Relaxed structures: Na3Sb

One point defect at a time was put into strained Na3Sb: Sb vacancy; Sb interstitial. The perfect cell has 32 atoms. Its lattice was held, and the atoms relaxed.

Na3Sb (Cmcm), under -1.2% of biaxial strain in the (11-20) plane, relaxed in PBEsol (VASP):
{"group": "Cmcm", "cell": {"a": 5.333, "b": 9.077, "c": 9.317}, "sites": [["Na", "4c", 0, 0.0018, 0.75], ["Na", "8f", 0, 0.3326, 0.0828], ["Sb", "4c", 0, 0.3366, 0.75]]}

A neutral Sb vacancy in Na3Sb (Cmcm), under -1.2% of biaxial strain in the (11-20) plane, 32-atom cell, spin-polarized, relaxed in PBEsol (VASP):
{"group": "Fmm2", "cell": {"a": 10.666, "b": 18.634, "c": 18.154}, "sites": [["Na", "4a", 0, 0, 0.3752], ["Na", "4a", 0, 0, 0.8888], ["Na", "8b", 0.25, 0.25, 0.1236], ["Na", "8c", 0, 0.0819, 0.7087], ["Na", "8c", 0, 0.0865, 0.2208], ["Na", "8c", 0, 0.1558, 0.0413], ["Na", "8c", 0, 0.1706, 0.5446], ["Na", "8c", 0, 0.247, 0.8754], ["Na", "8d", 0.2332, 0, 0.1197], ["Na", "16e", 0.2292, 0.0865, 0.4525], ["Na", "16e", 0.2448, 0.1672, 0.7898], ["Sb", "4a", 0, 0, 0.5436], ["Sb", "8b", 0.25, 0.25, 0.4571], ["Sb", "8c", 0, 0.2499, 0.7072], ["Sb", "8d", 0.2488, 0, 0.7918]]}

A neutral Sb interstitial in Na3Sb (Cmcm), under -1.2% of biaxial strain in the (11-20) plane, 32-atom cell, spin-polarized, relaxed in PBEsol (VASP):
33
Lattice="0 9.0771 5.3331 0 9.0771 -5.3331 -9.3169 0 5.3331" pbc="T T T"
Sb -2.411 10.744 -2.785
Na -0.912 7.601 -2.729
Na -0.734 12.625 -0.813
Sb -2.598 8.854 -0.406
Na -5.93 8.979 -0.058
Sb -2.476 5.851 0.042
Sb -2.435 15.107 0.031
Na -3.697 11.829 0.148
Na -5.59 5.727 0.152
Na -0.728 3.277 0.323
Na -3.983 7.886 2.457
Na -8.469 10.351 2.52
Na -5.654 1.635 2.577
Na -7.651 4.295 2.6
Na -1.036 7.257 2.614
Sb -7.052 7.428 2.568
Na -5.421 10.931 2.636
Na -2.117 13.521 2.621
Na -7.194 13.716 2.565
Na -4.141 16.34 2.628
Na -3.357 4.615 2.748
Sb -2.297 10.555 2.886
Na -5.542 5.792 5.097
Na -8.667 6.423 5.242
Na -6.345 9 5.16
Sb -7.09 12.035 5.165
Na -3.916 12.009 5.227
Sb -6.884 2.966 5.337
Na -8.597 15.545 5.28
Na -2.564 9.01 5.412
Na -9.259 9.947 6.204
Sb -7.213 7.696 7.876
Na -8.757 9.987 9.338
